Crystal record: Ti8CN7 (Cmmm)

The starting structure is that of TiN (Fm-3m), with 1/8 of the N replaced by C in one ordered arrangement.

Method
VASP relaxed the cell in r2SCAN, with PBE PAW potentials (C, N, Ti_sv), a 520 eV cutoff, Gaussian smearing of 0.1 eV. A copy was also relaxed with PBE (VASP) and the machine-learned potential PET-OMat-S.

Computing times, on virtual CPUs of a shared server
Method | k-points | One run
r2SCAN (VASP) | 6×6×7 | not given
r2SCAN (GPAW) | 6×6×7 | 17 min on 8 CPUs
PBE (VASP) | 6×6×7 | not given
PET-OMat-S | n/a | under 1 s on 1 CPU
One run is the wall time to compute the 16-atom cell from scratch, at fixed geometry with those k-points, plus any analysis of its bands, orbitals and charges, which differs between methods.

The density of states is a broadened average over interpolated bands, and can be 20% or more from the value at the Fermi level itself. The formation energy's elemental references include diamond-cubic C.

Properties
Property | Method and value
Formation energy (eV/atom) | r2SCAN gives −1.875, PBE gives −1.645, PET-OMat-S gives −1.680
Volume per atom (Å³) | r2SCAN gives 9.60, PBE gives 9.66, PET-OMat-S gives 9.69
Bulk modulus (GPa) | PET-OMat-S gives 274
Density of states within 0.4 eV of E_F (states/eV per atom) | r2SCAN gives 0.38, PBE gives 0.40

It has no band gap in r2SCAN, and the states at the Fermi level are mainly Ti d.

Stability
At 0 K, PET-OMat-S finds no imaginary vibration in a supercell of 32 atoms.

Structure
The crystal is orthorhombic (Cmmm). Its primitive cell in POSCAR format:
Ti8CN7
1.0
4.0363 5.376 0
-6.7226 0.0003 0
0 0 4.2501
C N Ti
1 7 8
Direct
0 0 0.5
0.7502 0.2498 0.5
0.2498 0.7502 0.5
0.1258 0.3771 0
0.8742 0.6229 0
0.6229 0.8742 0
0.5 0.5 0.5
0.3771 0.1258 0
0.2494 0.7506 0
0.7506 0.2494 0
0.628 0.8754 0.5
0.5 0.5 0
0.372 0.1246 0.5
0.1246 0.372 0.5
0 0 0
0.8754 0.628 0.5